Relaxed structures: Ca4RhAg3

One point defect at a time was put into Ca4RhAg3: Ca vacancy (next to 5 Ag, 6 Ca and 3 Rh); Ag vacancy (next to 3 Ag, 8 Ca and 3 Rh); Ca interstitial. The perfect cell has 32 atoms. Its lattice was held, and the atoms relaxed.

Ca4RhAg3 (R-3m), relaxed in r2SCAN+D3(BJ)-ATM:
{"group": "R-3m", "cell": {"a": 5.078, "c": 24.806}, "sites": [["Ag", "3b", 0, 0, 0.5], ["Ag", "6c", 0, 0, 0.2483], ["Ca", "6c", 0, 0, 0.1193], ["Ca", "6c", 0, 0, 0.3701], ["Rh", "3a", 0, 0, 0]]}

A neutral Ca vacancy (next to 5 Ag, 6 Ca and 3 Rh) in Ca4RhAg3 (R-3m), 32-atom cell, relaxed in r2SCAN:
{"group": "R3m", "cell": {"a": 10.226, "c": 24.972}, "sites": [["Ag", "3a", 0, 0, 0.005], ["Ag", "3a", 0, 0, 0.1262], ["Ag", "3a", 0, 0, 0.748], ["Ag", "9b", 0.0002, 0.5001, 0.2567], ["Ag", "9b", 0.0029, 0.5015, 0.7534], ["Ag", "9b", 0.1718, 0.3436, 0.3382], ["Ca", "3a", 0, 0, 0.3853], ["Ca", "3a", 0, 0, 0.6162], ["Ca", "3a", 0, 0, 0.8741], ["Ca", "9b", 0.0026, 0.5013, 0.1362], ["Ca", "9b", 0.0392, 0.5196, 0.8712], ["Ca", "9b", 0.1671, 0.3342, 0.9573], ["Ca", "9b", 0.1713, 0.3426, 0.7212], ["Rh", "3a", 0, 0, 0.5013], ["Rh", "9b", 0.0031, 0.5015, 0.5037]]}

A neutral Ca vacancy (next to 5 Ag, 6 Ca and 3 Rh) in Ca4RhAg3 (R-3m), 32-atom cell, relaxed in PBEsol:
{"group": "R3m", "cell": {"a": 10.108, "c": 24.683}, "sites": [["Ag", "3a", 0, 0, 0.0058], ["Ag", "3a", 0, 0, 0.1274], ["Ag", "3a", 0, 0, 0.7494], ["Ag", "9b", 0.0011, 0.5005, 0.2558], ["Ag", "9b", 0.0079, 0.5039, 0.7541], ["Ag", "9b", 0.1716, 0.3432, 0.3383], ["Ca", "3a", 0, 0, 0.3859], ["Ca", "3a", 0, 0, 0.6179], ["Ca", "3a", 0, 0, 0.8746], ["Ca", "9b", 0.0022, 0.5011, 0.1353], ["Ca", "9b", 0.0352, 0.5176, 0.8721], ["Ca", "9b", 0.1672, 0.3345, 0.9574], ["Ca", "9b", 0.1706, 0.3411, 0.72], ["Rh", "3a", 0, 0, 0.5025], ["Rh", "9b", 0.0016, 0.5008, 0.5027]]}

A neutral Ca vacancy (next to 5 Ag, 6 Ca and 3 Rh) in Ca4RhAg3 (R-3m), 32-atom cell, relaxed in r2SCAN+D3(BJ)-ATM:
{"group": "R3m", "cell": {"a": 10.157, "c": 24.806}, "sites": [["Ag", "3a", 0, 0, 0.0047], ["Ag", "3a", 0, 0, 0.1268], ["Ag", "3a", 0, 0, 0.7483], ["Ag", "9b", 0.0003, 0.5001, 0.2565], ["Ag", "9b", 0.0048, 0.5024, 0.7539], ["Ag", "9b", 0.1717, 0.3435, 0.3382], ["Ca", "3a", 0, 0, 0.3851], ["Ca", "3a", 0, 0, 0.6168], ["Ca", "3a", 0, 0, 0.8743], ["Ca", "9b", 0.0024, 0.5012, 0.1358], ["Ca", "9b", 0.0378, 0.5189, 0.8719], ["Ca", "9b", 0.1677, 0.3354, 0.9574], ["Ca", "9b", 0.1711, 0.3422, 0.7205], ["Rh", "3a", 0, 0, 0.5018], ["Rh", "9b", 0.0019, 0.5009, 0.5032]]}

A neutral Ag vacancy (next to 3 Ag, 8 Ca and 3 Rh) in Ca4RhAg3 (R-3m), 32-atom cell, relaxed in r2SCAN:
{"group": "R3m", "cell": {"a": 10.226, "c": 24.972}, "sites": [["Ag", "3a", 0, 0, 0.2449], ["Ag", "3a", 0, 0, 0.496], ["Ag", "9b", 0.1668, 0.3335, 0.5819], ["Ag", "9b", 0.1697, 0.3394, 0.0861], ["Ag", "9b", 0.1702, 0.3404, 0.8353], ["Ca", "3a", 0, 0, 0.1182], ["Ca", "3a", 0, 0, 0.3696], ["Ca", "3a", 0, 0, 0.6371], ["Ca", "3a", 0, 0, 0.8825], ["Ca", "9b", 0.1679, 0.3358, 0.9634], ["Ca", "9b", 0.1696, 0.3392, 0.703], ["Ca", "9b", 0.1698, 0.3397, 0.214], ["Ca", "9b", 0.1734, 0.3467, 0.4507], ["Rh", "3a", 0, 0, 0.999], ["Rh", "9b", 0.0024, 0.5012, 0.9994]]}

A neutral Ag vacancy (next to 3 Ag, 8 Ca and 3 Rh) in Ca4RhAg3 (R-3m), 32-atom cell, relaxed in PBEsol:
{"group": "R3m", "cell": {"a": 10.108, "c": 24.683}, "sites": [["Ag", "3a", 0, 0, 0.2451], ["Ag", "3a", 0, 0, 0.4961], ["Ag", "9b", 0.1668, 0.3337, 0.5821], ["Ag", "9b", 0.1697, 0.3394, 0.0859], ["Ag", "9b", 0.1706, 0.3412, 0.8354], ["Ca", "3a", 0, 0, 0.1183], ["Ca", "3a", 0, 0, 0.3697], ["Ca", "3a", 0, 0, 0.6364], ["Ca", "3a", 0, 0, 0.882], ["Ca", "9b", 0.1678, 0.3356, 0.9632], ["Ca", "9b", 0.1693, 0.3385, 0.7033], ["Ca", "9b", 0.1697, 0.3394, 0.2137], ["Ca", "9b", 0.1731, 0.3462, 0.4511], ["Rh", "3a", 0, 0, 0.9988], ["Rh", "9b", 0.0029, 0.5015, 0.9993]]}

A neutral Ag vacancy (next to 3 Ag, 8 Ca and 3 Rh) in Ca4RhAg3 (R-3m), 32-atom cell, relaxed in r2SCAN+D3(BJ)-ATM:
{"group": "R3m", "cell": {"a": 10.157, "c": 24.806}, "sites": [["Ag", "3a", 0, 0, 0.2452], ["Ag", "3a", 0, 0, 0.4963], ["Ag", "9b", 0.1667, 0.3334, 0.582], ["Ag", "9b", 0.1696, 0.3392, 0.0861], ["Ag", "9b", 0.1702, 0.3405, 0.8352], ["Ca", "3a", 0, 0, 0.1182], ["Ca", "3a", 0, 0, 0.3699], ["Ca", "3a", 0, 0, 0.6369], ["Ca", "3a", 0, 0, 0.8819], ["Ca", "9b", 0.1677, 0.3353, 0.9633], ["Ca", "9b", 0.1691, 0.3383, 0.7033], ["Ca", "9b", 0.1698, 0.3397, 0.2137], ["Ca", "9b", 0.1735, 0.347, 0.4509], ["Rh", "3a", 0, 0, 0.9989], ["Rh", "9b", 0.0026, 0.5013, 0.9993]]}

A neutral Ca interstitial in Ca4RhAg3 (R-3m), 32-atom cell, relaxed in r2SCAN:
33
Lattice="-5.1129 2.9519 -8.3239 5.1129 2.9519 -8.3239 0 -5.9038 -8.3239" pbc="T T T"
Ca -0.095 0.172 -22.204
Ag -2.268 -1.599 -20.458
Ag -0.043 -0.094 -18.942
Ca 2.77 -1.329 -17.964
Ca -0.033 2.957 -17.892
Ca -2.825 -1.389 -17.448
Rh 4.903 -2.902 -16.777
Rh 2.474 1.305 -16.776
Ca -0.026 -0.05 -15.821
Rh -0.555 -3.245 -15.52
Ag 2.643 -1.402 -15.056
Ag -0.204 2.859 -15.083
Ag -2.465 -1.564 -14.456
Ca 2.638 1.344 -13.88
Ca -2.538 1.511 -13.816
Ca 0.531 -2.622 -13.313
Ag -2.049 -4.11 -13.07
Ag -5.009 0.083 -12.614
Ca 0.543 3.289 -12.398
Ag 0.017 0.347 -12.136
Ca -2.554 -1.439 -11.413
Ca 2.656 -1.395 -11.288
Ag -2.465 1.553 -10.809
Ag 2.432 1.521 -10.617
Ag 0.087 -2.879 -10.433
Ca -0.142 2.894 -9.622
Ca -0.079 -0.241 -9.126
Rh 2.625 -1.412 -8.413
Ca -2.873 1.317 -7.665
Ca 2.479 1.515 -7.497
Ca 0.046 -2.901 -7.381
Ag -0.052 0.161 -6.134
Ca 0.011 0.019 -3.09

A neutral Ca interstitial in Ca4RhAg3 (R-3m), 32-atom cell, relaxed in PBEsol:
33
Lattice="-5.0541 2.918 -8.2278 5.0541 2.918 -8.2278 0 -5.836 -8.2278" pbc="T T T"
Ca -0.096 0.167 -21.942
Ag -0.049 -0.083 -18.718
Ca 2.714 -1.327 -17.761
Ca -0.034 2.922 -17.692
Ca -2.784 -1.378 -17.25
Rh 4.838 -2.871 -16.582
Rh 2.44 1.284 -16.582
Ca -0.029 -0.061 -15.636
Rh -0.523 -3.196 -15.35
Ag 2.612 -1.386 -14.882
Ag -0.205 2.824 -14.911
Ag -2.441 -1.541 -14.289
Ca 2.603 1.329 -13.714
Ca -2.502 1.497 -13.647
Ca 0.533 -2.587 -13.142
Ag -2.004 -4.05 -12.92
Ag -4.943 0.088 -12.473
Ca 0.575 3.274 -12.26
Ag 0.014 0.359 -11.998
Ag -2.229 4.245 -11.997
Ca -2.521 -1.43 -11.283
Ca 2.623 -1.38 -11.169
Ag -2.469 1.517 -10.674
Ag 2.409 1.493 -10.49
Ag 0.074 -2.851 -10.295
Ca -0.157 2.851 -9.545
Ca -0.079 -0.228 -9.023
Rh 2.594 -1.396 -8.322
Ca -2.836 1.304 -7.568
Ca 2.439 1.501 -7.408
Ca 0.048 -2.866 -7.293
Ag -0.048 0.151 -6.062
Ca 0.007 0.026 -3.056

A neutral Ca interstitial in Ca4RhAg3 (R-3m), 32-atom cell, relaxed in r2SCAN+D3(BJ)-ATM:
33
Lattice="-5.0785 2.932 -8.2685 5.0785 2.932 -8.2685 0 -5.8641 -8.2685" pbc="T T T"
Ca -0.086 0.163 -22.049
Ag -0.042 -0.084 -18.812
Ca 2.735 -1.329 -17.832
Ca -0.033 2.937 -17.776
Ca -2.793 -1.376 -17.338
Rh 2.457 1.306 -16.667
Ca -0.023 -0.052 -15.706
Rh -0.522 -3.207 -15.434
Ag -0.194 2.845 -14.984
Ag 2.619 -1.395 -14.924
Ag -2.448 -1.548 -14.36
Ca 2.617 1.346 -13.78
Ca -2.518 1.502 -13.723
Ca 0.515 -2.612 -13.208
Ag -2.044 -4.086 -12.975
Ag -4.975 0.083 -12.53
Ca 0.537 3.265 -12.315
Ag 0.012 0.336 -12.076
Ag -2.262 4.275 -12.074
Ca -2.536 -1.435 -11.337
Ca 2.637 -1.387 -11.236
Ag -2.468 1.532 -10.733
Ag 2.424 1.506 -10.542
Ag 0.078 -2.864 -10.347
Ca -0.15 2.869 -9.586
Ca -0.069 -0.23 -9.071
Rh 2.604 -1.404 -8.365
Rh 4.879 2.977 -8.399
Ca -2.843 1.314 -7.613
Ca 2.461 1.509 -7.438
Ca 0.045 -2.882 -7.326
Ag -0.045 0.155 -6.093
Ca 0.006 0.023 -3.069
